Relaxed structures from a DFT study of C on As's site in BAs (F-43m)

They can include metastable forms, forms that only their symmetry keeps from distorting, and reference structures, such as a clean host or a free molecule. Many lattices were held, and may come from another functional.

A supercell with the defect (31 As, 32 B and 1 C atoms, charge -1), relaxed in r2SCAN:
64
Lattice="0 9.573 0 -9.573 0 0 0 0 9.573" pbc="T T T"
B -4.81 4.763 0.001
B -2.37 7.203 0.001
B -9.376 0.197 0.196
B -7.376 2.197 0.196
C -8.376 1.197 1.196
As -3.59 1.197 1.196
As -6.033 3.54 1.203
As -1.146 3.54 1.189
As -8.376 5.983 1.196
As -3.59 5.983 1.196
As -6.033 8.427 1.189
As -1.146 8.427 1.203
B -7.376 0.197 2.196
B -9.376 2.197 2.196
B -4.79 2.397 2.396
B -7.176 4.783 2.396
B -2.37 4.764 2.391
B -4.809 7.203 2.391
B -0.003 7.184 2.396
B -2.389 9.57 2.396
As -6.033 1.204 3.539
As -1.146 1.19 3.539
As -8.369 3.54 3.539
As -8.383 8.427 3.539
As -3.585 3.586 3.586
As -5.987 5.988 3.586
As -1.193 5.979 3.586
As -3.594 8.38 3.586
B -4.809 0.002 4.763
B -7.176 2.397 4.782
B -2.37 2.392 4.763
B -9.571 4.764 4.763
B -4.786 4.787 4.786
B -7.181 7.203 4.763
B -2.393 7.18 4.786
B -0.003 9.57 4.782
As -8.376 1.197 5.983
As -3.59 1.197 5.983
As -5.987 3.586 5.987
As -1.193 3.586 5.978
As -8.376 5.983 5.983
As -3.59 5.983 5.983
As -5.987 8.38 5.978
As -1.193 8.38 5.987
B -2.37 0.002 7.202
B -4.81 2.392 7.202
B -0.003 2.397 7.183
B -7.181 4.763 7.202
B -2.393 4.787 7.179
B -9.571 7.203 7.202
B -4.786 7.18 7.179
B -7.176 9.57 7.183
As -6.033 1.19 8.426
As -1.146 1.204 8.426
As -8.383 3.54 8.426
As -3.594 3.586 8.38
As -5.987 5.979 8.38
As -1.193 5.988 8.38
As -8.369 8.427 8.426
As -3.585 8.38 8.38
B -2.389 2.397 9.569
B -0.003 4.783 9.569
B -7.176 7.184 9.569
B -4.79 9.57 9.569

A supercell with the defect (107 As, 108 B and 1 C atoms, charge -1), relaxed in r2SCAN:
216
Lattice="0 14.3596 0 -14.3596 0 0 0 0 14.3596" pbc="T T T"
B -4.782 0.003 0.003
B -7.184 2.39 0.003
B -9.608 4.752 0.008
B -4.784 4.783 0
B -11.969 7.176 0.003
B -7.188 7.172 0.002
B -2.39 7.178 -0.001
B -14.356 9.578 0.003
B -9.576 9.576 -0.001
B -4.778 9.581 0.002
B -7.182 11.97 -0.001
B -2.358 12.001 0.007
B -14.158 0.202 0.2
B -12.168 2.192 0.202
C -13.165 1.195 1.198
As -8.387 1.196 1.197
As -3.58 1.197 1.197
As -10.827 3.532 1.205
As -1.14 3.533 1.189
As -5.983 3.587 1.197
As -13.163 5.973 1.197
As -8.395 5.965 1.198
As -3.572 5.965 1.196
As -10.773 8.376 1.197
As -5.983 8.376 1.197
As -1.194 8.376 1.197
As -13.163 10.78 1.197
As -8.394 10.787 1.196
As -3.572 10.787 1.198
As -10.827 13.22 1.189
As -5.983 13.165 1.197
As -1.14 13.22 1.203
B -12.166 0.202 2.192
B -14.158 2.193 2.192
B -7.184 0.003 2.39
B -9.581 2.398 2.398
B -4.782 2.391 2.39
B -11.962 4.778 2.398
B -7.182 4.783 2.394
B -2.358 4.752 2.386
B -14.356 7.176 2.39
B -9.576 7.178 2.394
B -4.778 7.172 2.391
B -11.969 9.578 2.39
B -7.188 9.581 2.391
B -2.389 9.576 2.393
B -9.608 12.001 2.386
B -4.784 11.97 2.393
B -0.004 11.976 2.397
B -2.384 14.356 2.397
As -10.827 1.204 3.533
As -1.14 1.19 3.533
As -13.156 3.533 3.533
As -13.169 13.22 3.533
As -5.983 1.196 3.587
As -8.38 3.587 3.588
As -3.578 3.583 3.583
As -10.772 5.979 3.588
As -5.982 5.98 3.587
As -1.19 5.971 3.583
As -13.163 8.376 3.587
As -8.38 8.378 3.587
As -3.587 8.375 3.587
As -10.776 10.782 3.583
As -5.985 10.773 3.587
As -1.194 10.774 3.587
As -8.389 13.169 3.583
As -3.586 13.165 3.587
B -9.608 0.007 4.751
B -4.784 0 4.783
B -11.961 2.398 4.778
B -7.182 2.394 4.783
B -2.358 2.387 4.751
B -14.352 4.752 4.751
B -9.573 4.787 4.786
B -4.781 4.782 4.781
B -11.966 7.178 4.783
B -7.179 7.18 4.784
B -2.388 7.174 4.781
B -9.578 9.579 4.781
B -4.786 9.573 4.784
B 0 9.576 4.783
B -11.973 12.001 4.751
B -7.185 11.972 4.781
B -2.393 11.967 4.786
B -0.004 14.356 4.777
As -13.163 1.197 5.973
As -8.394 1.198 5.966
As -3.572 1.195 5.966
As -10.772 3.588 5.98
As -5.982 3.587 5.98
As -1.19 3.583 5.971
As -13.162 5.965 5.966
As -8.378 5.982 5.983
As -3.587 5.98 5.981
As -10.773 8.378 5.98
As -5.983 8.376 5.982
As -1.194 8.375 5.98
As -13.164 10.787 5.966
As -8.379 10.772 5.981
As -3.589 10.771 5.982
As -10.776 13.169 5.971
As -5.985 13.166 5.98
As -1.194 13.165 5.979
B -11.969 0.003 7.175
B -7.188 0.002 7.172
B -2.389 0 7.177
B -14.356 2.391 7.175
B -9.576 2.394 7.177
B -4.778 2.392 7.172
B -11.966 4.783 7.177
B -7.18 4.785 7.18
B -2.388 4.782 7.174
B -14.358 7.172 7.172
B -9.575 7.18 7.18
B -4.785 7.179 7.178
B -11.968 9.581 7.172
B -7.181 9.574 7.178
B -2.391 9.573 7.18
B -9.578 11.972 7.174
B -4.786 11.969 7.18
B 0 11.97 7.177
As -10.773 1.196 8.377
As -5.983 1.196 8.377
As -1.194 1.196 8.377
As -13.163 3.587 8.377
As -8.38 3.587 8.378
As -3.587 3.587 8.375
As -10.773 5.98 8.378
As -5.983 5.981 8.377
As -1.194 5.98 8.375
As -13.163 8.376 8.377
As -8.378 8.376 8.377
As -3.589 8.376 8.377
As -10.773 10.772 8.375
As -5.983 10.771 8.377
As -1.194 10.773 8.378
As -13.163 13.165 8.377
As -8.38 13.166 8.375
As -3.587 13.166 8.378
B -14.356 0.003 9.577
B -9.576 0 9.575
B -4.778 0.002 9.581
B -11.969 2.39 9.577
B -7.188 2.391 9.581
B -2.39 2.394 9.575
B -9.578 4.781 9.579
B -4.787 4.785 9.573
B 0 4.783 9.575
B -11.968 7.172 9.581
B -7.181 7.179 9.574
B -2.391 7.18 9.573
B -14.358 9.581 9.581
B -9.575 9.573 9.573
B -4.785 9.574 9.574
B -11.966 11.97 9.575
B -7.179 11.968 9.573
B -2.388 11.972 9.578
As -13.163 1.196 10.78
As -8.395 1.195 10.788
As -3.572 1.198 10.788
As -10.777 3.583 10.783
As -5.985 3.587 10.773
As -1.195 3.587 10.774
As -13.165 5.965 10.788
As -8.38 5.98 10.773
As -3.589 5.982 10.771
As -10.773 8.374 10.773
As -5.983 8.376 10.771
As -1.194 8.378 10.773
As -13.162 10.787 10.788
As -8.378 10.77 10.771
As -3.587 10.772 10.773
As -10.772 13.165 10.774
As -5.982 13.166 10.773
As -1.19 13.169 10.782
B -7.182 0 11.97
B -2.358 0.007 12.001
B -9.608 2.386 12.001
B -4.784 2.394 11.969
B -0.004 2.398 11.975
B -11.974 4.752 12.001
B -7.186 4.781 11.971
B -2.393 4.787 11.966
B -9.578 7.174 11.971
B -4.787 7.18 11.968
B 0 7.178 11.97
B -11.966 9.576 11.969
B -7.18 9.573 11.968
B -2.388 9.579 11.971
B -14.352 12.001 12.001
B -9.573 11.967 11.966
B -4.781 11.972 11.971
B -11.962 14.355 11.975
As -10.827 1.189 13.221
As -5.983 1.196 13.166
As -1.14 1.204 13.22
As -13.171 3.532 13.221
As -8.389 3.583 13.17
As -3.587 3.588 13.165
As -10.777 5.97 13.17
As -5.985 5.98 13.166
As -1.195 5.979 13.165
As -13.163 8.376 13.166
As -8.38 8.374 13.166
As -3.587 8.378 13.166
As -10.772 10.773 13.165
As -5.982 10.772 13.166
As -1.19 10.782 13.17
As -13.156 13.22 13.22
As -8.38 13.165 13.165
As -3.578 13.169 13.17
B -2.384 2.398 14.355
B -0.004 4.778 14.355
B -11.961 11.975 14.355
B -9.581 14.355 14.355

A supercell with the defect (31 As, 32 B and 1 C atoms, charge -1), relaxed in HSE06 with r2SCAN's correction to the forces for the k-mesh:
64
Lattice="0 9.5368 0 -9.5368 0 0 0 0 9.5368" pbc="T T T"
B -4.791 4.746 0.001
B -2.36 7.177 0.001
B -9.339 0.198 0.195
B -7.348 2.189 0.195
C -8.345 1.192 1.192
As -3.577 1.191 1.193
As -6.012 3.524 1.199
As -1.142 3.524 1.187
As -8.346 5.959 1.193
As -3.577 5.959 1.193
As -6.012 8.395 1.187
As -1.142 8.395 1.199
B -7.348 0.197 2.187
B -9.339 2.189 2.187
B -4.771 2.389 2.387
B -2.36 4.746 2.381
B -7.148 4.766 2.387
B -4.791 7.177 2.381
B -0.003 7.157 2.387
B -2.38 9.534 2.387
As -6.012 1.197 3.526
As -1.142 1.185 3.526
As -8.34 3.524 3.526
As -8.352 8.395 3.526
As -3.573 3.572 3.574
As -5.965 5.964 3.574
As -1.19 5.955 3.574
As -3.581 8.347 3.574
B -4.791 0.003 4.744
B -2.36 2.383 4.744
B -9.534 4.746 4.744
B -7.154 7.177 4.744
B -7.148 2.389 4.764
B -4.767 4.769 4.767
B -2.383 7.154 4.767
B -0.003 9.534 4.764
As -8.346 1.191 5.962
As -3.577 1.191 5.962
As -5.965 3.572 5.966
As -1.19 3.572 5.957
As -8.346 5.959 5.962
As -3.577 5.959 5.962
As -5.965 8.347 5.957
As -1.19 8.347 5.966
B -2.36 0.003 7.175
B -4.791 2.383 7.175
B -0.002 2.389 7.155
B -7.154 4.746 7.175
B -2.383 4.769 7.152
B -9.534 7.177 7.175
B -4.767 7.154 7.152
B -7.148 9.534 7.155
As -3.581 3.572 8.349
As -5.965 5.955 8.349
As -1.19 5.964 8.349
As -3.573 8.347 8.349
As -6.012 1.186 8.397
As -1.142 1.197 8.397
As -8.351 3.524 8.397
As -8.34 8.395 8.397
B -2.379 2.389 9.532
B -0.002 4.766 9.532
B -7.148 7.157 9.532
B -4.771 9.534 9.532

A supercell with the defect (31 As, 32 B and 1 C atoms, charge -1), relaxed in PBEsol with r2SCAN's correction to the forces for the k-mesh:
64
Lattice="0 9.5552 0 -9.5552 0 0 0 0 9.5552" pbc="T T T"
B -4.801 4.754 0.002
B -2.364 7.192 0.001
B -9.352 0.203 0.2
B -7.368 2.187 0.201
C -8.362 1.193 1.196
As -3.584 1.193 1.195
As -6.026 3.529 1.199
As -1.142 3.529 1.191
As -8.362 5.971 1.195
As -3.584 5.971 1.195
As -6.026 8.413 1.191
As -1.142 8.413 1.199
B -7.367 0.203 2.186
B -9.352 2.188 2.186
B -4.781 2.393 2.391
B -7.162 4.775 2.391
B -2.364 4.754 2.385
B -4.801 7.192 2.385
B -0.002 7.171 2.391
B -2.384 9.553 2.391
As -6.026 1.198 3.531
As -1.142 1.19 3.531
As -8.358 3.529 3.531
As -8.365 8.413 3.531
As -3.58 3.578 3.58
As -5.977 5.975 3.58
As -1.191 5.967 3.58
As -3.588 8.364 3.58
B -4.801 0.003 4.752
B -7.162 2.393 4.773
B -2.364 2.387 4.752
B -9.552 4.754 4.752
B -4.777 4.778 4.776
B -7.168 7.192 4.752
B -2.388 7.168 4.776
B -0.002 9.553 4.773
As -8.362 1.193 5.973
As -3.584 1.194 5.973
As -5.977 3.578 5.977
As -1.192 3.578 5.969
As -8.362 5.971 5.973
As -3.584 5.971 5.973
As -5.977 8.364 5.969
As -1.191 8.364 5.977
B -2.364 0.003 7.19
B -4.801 2.387 7.19
B -0.002 2.393 7.169
B -7.168 4.754 7.19
B -2.388 4.778 7.166
B -9.552 7.192 7.19
B -4.777 7.167 7.166
B -7.162 9.553 7.169
As -6.026 1.189 8.415
As -1.142 1.198 8.415
As -8.366 3.529 8.415
As -3.588 3.578 8.366
As -5.977 5.967 8.366
As -1.192 5.975 8.366
As -8.358 8.413 8.415
As -3.58 8.364 8.366
B -2.384 2.393 9.551
B -0.002 4.775 9.551
B -7.162 7.171 9.551
B -4.781 9.553 9.551
